Relaxed structures: TaFe2Al

In TaFe2Al, one Al atom in 8 was replaced by Si or Zn. All runs used one cell of 32 atoms, in which the atoms and the lattice relaxed.

TaFe2Al (P4/mmm), relaxed in HSEsol:
{"group": "P4/mmm", "cell": {"a": 4.081, "c": 2.959}, "sites": [["Al", "1c", 0.5, 0.5, 0], ["Fe", "2e", 0, 0.5, 0.5], ["Ta", "1a", 0, 0, 0]]}

Si substituting for Al in TaFe2Al (P4/mmm), 1 in 8, spin-polarized, relaxed in r2SCAN:
{"group": "I4/mmm", "cell": {"a": 8.202, "c": 11.991}, "sites": [["Al", "2b", 0, 0, 0.5], ["Al", "4c", 0, 0.5, 0], ["Al", "4d", 0, 0.5, 0.25], ["Al", "4e", 0, 0, 0.2519], ["Fe", "16n", 0, 0.246, 0.1235], ["Fe", "16n", 0, 0.2506, 0.3751], ["Si", "2a", 0, 0, 0], ["Ta", "8f", 0.25, 0.25, 0.25], ["Ta", "8h", 0.2497, 0.2497, 0]]}

Si substituting for Al in TaFe2Al (P4/mmm), 1 in 8, spin-polarized, relaxed in PBEsol:
{"group": "I4/mmm", "cell": {"a": 8.156, "c": 11.994}, "sites": [["Al", "2a", 0, 0, 0], ["Al", "4c", 0, 0.5, 0], ["Al", "4d", 0, 0.5, 0.25], ["Al", "4e", 0, 0, 0.2481], ["Fe", "16n", 0, 0.2459, 0.3766], ["Fe", "16n", 0, 0.2506, 0.1249], ["Si", "2b", 0, 0, 0.5], ["Ta", "8f", 0.25, 0.25, 0.25], ["Ta", "8h", 0.2499, 0.2499, 0.5]]}

Si substituting for Al in TaFe2Al (P4/mmm), 1 in 8, spin-polarized, relaxed in r2SCAN+rVV10:
{"group": "I4/mmm", "cell": {"a": 8.182, "c": 11.965}, "sites": [["Al", "2a", 0, 0, 0], ["Al", "4c", 0, 0.5, 0], ["Al", "4d", 0, 0.5, 0.25], ["Al", "4e", 0, 0, 0.2481], ["Fe", "16n", 0, 0.246, 0.3764], ["Fe", "16n", 0, 0.2506, 0.1249], ["Si", "2b", 0, 0, 0.5], ["Ta", "8f", 0.25, 0.25, 0.25], ["Ta", "8h", 0.2497, 0.2497, 0.5]]}

Zn substituting for Al in TaFe2Al (P4/mmm), 1 in 8, relaxed in r2SCAN:
{"group": "I4/mmm", "cell": {"a": 8.225, "c": 11.974}, "sites": [["Al", "2a", 0, 0, 0], ["Al", "4c", 0, 0.5, 0], ["Al", "4d", 0, 0.5, 0.25], ["Al", "4e", 0, 0, 0.2495], ["Fe", "16n", 0, 0.2499, 0.1244], ["Fe", "16n", 0, 0.2514, 0.3734], ["Ta", "8f", 0.25, 0.25, 0.25], ["Ta", "8h", 0.2479, 0.2479, 0.5], ["Zn", "2b", 0, 0, 0.5]]}

Zn substituting for Al in TaFe2Al (P4/mmm), 1 in 8, relaxed in PBEsol:
{"group": "I4/mmm", "cell": {"a": 8.174, "c": 11.99}, "sites": [["Al", "2a", 0, 0, 0], ["Al", "4c", 0, 0.5, 0], ["Al", "4d", 0, 0.5, 0.25], ["Al", "4e", 0, 0, 0.2494], ["Fe", "16n", 0, 0.2499, 0.1243], ["Fe", "16n", 0, 0.251, 0.3734], ["Ta", "8f", 0.25, 0.25, 0.25], ["Ta", "8h", 0.2477, 0.2477, 0.5], ["Zn", "2b", 0, 0, 0.5]]}

Zn substituting for Al in TaFe2Al (P4/mmm), 1 in 8, relaxed in r2SCAN+rVV10:
{"group": "I4/mmm", "cell": {"a": 8.204, "c": 11.947}, "sites": [["Al", "2a", 0, 0, 0], ["Al", "4c", 0, 0.5, 0], ["Al", "4d", 0, 0.5, 0.25], ["Al", "4e", 0, 0, 0.2496], ["Fe", "16n", 0, 0.2499, 0.1244], ["Fe", "16n", 0, 0.2513, 0.3734], ["Ta", "8f", 0.25, 0.25, 0.25], ["Ta", "8h", 0.2478, 0.2478, 0.5], ["Zn", "2b", 0, 0, 0.5]]}
